Relaxed structures: TlAlAs2

Hydrostatic pressure was applied to TlAlAs2. The atoms and the lattice relaxed at each pressure.

TlAlAs2 (P4/mmm), unstable to distortion according to a learned potential, relaxed in PBEsol (GPAW):
{"group": "P4/mmm", "cell": {"a": 3.522, "c": 6.885}, "sites": [["Al", "1a", 0, 0, 0], ["As", "2h", 0.5, 0.5, 0.1825], ["Tl", "1b", 0, 0, 0.5]]}

TlAlAs2 (P4/mmm), at 1.5 GPa, relaxed in PBEsol (GPAW):
{"group": "P4/mmm", "cell": {"a": 3.489, "c": 6.807}, "sites": [["Al", "1a", 0, 0, 0], ["As", "2h", 0.5, 0.5, 0.1853], ["Tl", "1b", 0, 0, 0.5]]}

TlAlAs2 (P4/mmm), at 3 GPa, relaxed in PBEsol (GPAW):
{"group": "P4/mmm", "cell": {"a": 3.463, "c": 6.735}, "sites": [["Al", "1a", 0, 0, 0], ["As", "2h", 0.5, 0.5, 0.1875], ["Tl", "1b", 0, 0, 0.5]]}

TlAlAs2 (P4/mmm), at 4.5 GPa, relaxed in PBEsol (GPAW):
{"group": "P4/mmm", "cell": {"a": 3.443, "c": 6.669}, "sites": [["Al", "1a", 0, 0, 0], ["As", "2h", 0.5, 0.5, 0.1894], ["Tl", "1b", 0, 0, 0.5]]}
